Trigonal GeSi10C5 from first principles

The starting structure is that of Si (P6_3/mmc), with 5/16 of the Si replaced by C and 1/16 of the Si replaced by Ge in one ordered arrangement.

Structure relaxed by r2SCAN in the program VASP. Also run on that structure: the hybrid HSE06 (VASP). Relaxed separately: PBEsol (GPAW).

Computing times, on virtual CPUs of a shared AMD EPYC server
Method | k-points | One run
r2SCAN (VASP) | 11×11×2 | not given
r2SCAN (GPAW) | 11×11×2 | 3.4 min on 8 CPUs
PBEsol (GPAW) | 11×11×2 | 2 min on 6 CPUs
LAK (VASP) | 11×11×2 | not given
HSE06 (VASP) | 10×10×2 | not given
One run is the wall time to compute the 16-atom cell from scratch, at fixed geometry with those k-points, plus any analysis of its bands, orbitals and charges, which differs between methods. HSE06 (VASP) takes its exact exchange from every second k-point along each axis.

A machine-learned potential finds that this structure, once disturbed, distorts and gains at least 162 meV per atom. The formation energy's elemental references include diamond-cubic C. HSE06 tends to make a metal's bands too wide and its moments too large, so a GGA is often nearer to measurement. The density of states is a broadened average over interpolated bands, and can be 20% or more from the value at the Fermi level itself.

The crystal is trigonal (P3m1). Its primitive cell in extended XYZ format, in Å:
16
Lattice="3.4161 0 0 -1.7081 2.9585 0 0 0 23.0226" pbc="T T T"
C 0 1.972 2.908
C 1.708 0.986 5.378
C 1.708 0.986 11.361
C 0 1.972 11.868
C 0 1.972 13.411
Si 0 1.972 0.998
Si 1.708 0.986 3.492
Si 1.708 0.986 9.491
Si 0 1.972 8.436
Si 1.708 0.986 13.893
Si 1.708 0.986 16.278
Si 0 1.972 17.326
Si 1.708 0.986 20.667
Si 0 1.972 19.649
Si 1.708 0.986 22.98
Ge 0 1.972 6.045

In r2SCAN it is unstable against its elements.

Property | r2SCAN | HSE06 | PBEsol
Formation energy (eV/atom) | 0.607 | n/a | 0.602
Volume per atom (Å³) | 14.54 | n/a | 14.28
Density of states within 0.4 eV of E_F (states/eV per atom) | 0.17 | 0.11 | 0.25

It has no band gap in r2SCAN, and the states at the Fermi level are mainly Si p and C p. It has none in HSE06 either. The tight-binding model GFN1-xTB disagrees on the volume per atom, giving 16.01 Å³. The machine-learned potential SevenNet-0 has no result, as it relaxes the crystal to another structure.